Relaxed structures: CaTaFe4

One point defect at a time was put into CaTaFe4: Ca vacancy; Ta vacancy; Fe-on-Ta antisite. The perfect cell has 24 atoms. Its lattice was held, and the atoms relaxed.

CaTaFe4 (F-43m), spin-polarized, relaxed in PBEsol (VASP):
{"group": "F-43m", "cell": {"a": 6.886}, "sites": [["Ca", "4b", 0, 0, 0.5], ["Fe", "16e", 0.1243, 0.1243, 0.1243], ["Ta", "4d", 0.25, 0.25, 0.75]]}

A neutral Ca vacancy in CaTaFe4 (F-43m), 24-atom cell, spin-polarized, relaxed in PBEsol (VASP):
{"group": "P-43m", "cell": {"a": 6.886}, "sites": [["Ca", "3d", 0, 0, 0.5], ["Fe", "4e", 0.1254, 0.1254, 0.1254], ["Fe", "12i", 0.1303, 0.3782, 0.3782], ["Ta", "4e", 0.2721, 0.2721, 0.7279]]}

A neutral Ta vacancy in CaTaFe4 (F-43m), 24-atom cell, spin-polarized, relaxed in PBEsol (VASP):
{"group": "P-43m", "cell": {"a": 6.886}, "sites": [["Ca", "4e", 0.291, 0.291, 0.291], ["Fe", "4e", 0.1201, 0.1201, 0.8799], ["Fe", "12i", 0.1047, 0.3601, 0.6399], ["Ta", "3d", 0, 0, 0.5]]}

A neutral Fe-on-Ta antisite in CaTaFe4 (F-43m), 24-atom cell, spin-polarized, relaxed in PBEsol (VASP):
{"group": "P-43m", "cell": {"a": 6.886}, "sites": [["Ca", "4e", 0.2593, 0.2593, 0.2593], ["Fe", "1b", 0.5, 0.5, 0.5], ["Fe", "4e", 0.124, 0.124, 0.876], ["Fe", "12i", 0.122, 0.3715, 0.6285], ["Ta", "3d", 0, 0, 0.5]]}
